Relaxed structures: GeSiO4

One point defect at a time was put into GeSiO4: O vacancy (next to 1 Ge and 2 Si); Si vacancy (site 1 of 2); Si-on-Ge antisite (site 2 of 2). The perfect cell has 36 atoms. Its lattice was held, and the atoms relaxed.

A neutral O vacancy (next to 1 Ge and 2 Si) in GeSiO4 (Pmmm), 36-atom cell, relaxed in PBEsol (VASP):
{"group": "Pmm2", "cell": {"a": 6.111, "b": 8.354, "c": 6.097}, "sites": [["Ge", "1b", 0, 0.5, 0.005], ["Ge", "1c", 0.5, 0, 0.8817], ["Ge", "2g", 0, 0.1661, 0.0039], ["Ge", "2h", 0.5, 0.3296, 0.0014], ["O", "1a", 0, 0, 0.2096], ["O", "1a", 0, 0, 0.7972], ["O", "1c", 0.5, 0, 0.3585], ["O", "2f", 0.1927, 0.5, 0.5032], ["O", "2f", 0.3052, 0.5, 0.0009], ["O", "2g", 0, 0.3325, 0.2094], ["O", "2g", 0, 0.3342, 0.8001], ["O", "2h", 0.5, 0.3336, 0.6844], ["O", "2h", 0.5, 0.336, 0.3137], ["O", "4i", 0.1936, 0.1674, 0.5071], ["O", "4i", 0.306, 0.1621, 0.0009], ["Si", "1a", 0, 0, 0.5013], ["Si", "1d", 0.5, 0.5, 0.5023], ["Si", "2g", 0, 0.3341, 0.5067], ["Si", "2h", 0.5, 0.1744, 0.49]]}

A neutral Si vacancy (site 1 of 2) in GeSiO4 (Pmmm), 36-atom cell, spin-polarized, relaxed in PBEsol (VASP):
{"group": "Pmmm", "cell": {"a": 6.097, "b": 6.111, "c": 8.354}, "sites": [["Ge", "1c", 0, 0, 0.5], ["Ge", "1e", 0, 0.5, 0], ["Ge", "2q", 0, 0, 0.1651], ["Ge", "2r", 0, 0.5, 0.3335], ["O", "2i", 0.1997, 0, 0], ["O", "2k", 0.3155, 0.5, 0], ["O", "2n", 0, 0.3039, 0.5], ["O", "2p", 0.5, 0.192, 0.5], ["O", "4u", 0, 0.3054, 0.1677], ["O", "4v", 0.5, 0.2093, 0.1875], ["O", "4w", 0.2033, 0, 0.3333], ["O", "4x", 0.3129, 0.5, 0.3366], ["Si", "1h", 0.5, 0.5, 0.5], ["Si", "2s", 0.5, 0, 0.3294], ["Si", "2t", 0.5, 0.5, 0.1668]]}

A neutral Si-on-Ge antisite (site 2 of 2) in GeSiO4 (Pmmm), 36-atom cell, relaxed in PBEsol (VASP):
{"group": "Pmmm", "cell": {"a": 6.097, "b": 6.111, "c": 8.354}, "sites": [["Ge", "1g", 0, 0.5, 0.5], ["Ge", "2q", 0, 0, 0.3305], ["Ge", "2r", 0, 0.5, 0.1648], ["O", "2j", 0.2038, 0, 0.5], ["O", "2l", 0.3153, 0.5, 0.5], ["O", "2m", 0, 0.2973, 0], ["O", "2o", 0.5, 0.1929, 0], ["O", "4u", 0, 0.3043, 0.3327], ["O", "4v", 0.5, 0.1912, 0.3315], ["O", "4w", 0.1975, 0, 0.1581], ["O", "4x", 0.3147, 0.5, 0.1661], ["Si", "1a", 0, 0, 0], ["Si", "1d", 0.5, 0, 0.5], ["Si", "1f", 0.5, 0.5, 0], ["Si", "2s", 0.5, 0, 0.1645], ["Si", "2t", 0.5, 0.5, 0.3327]]}
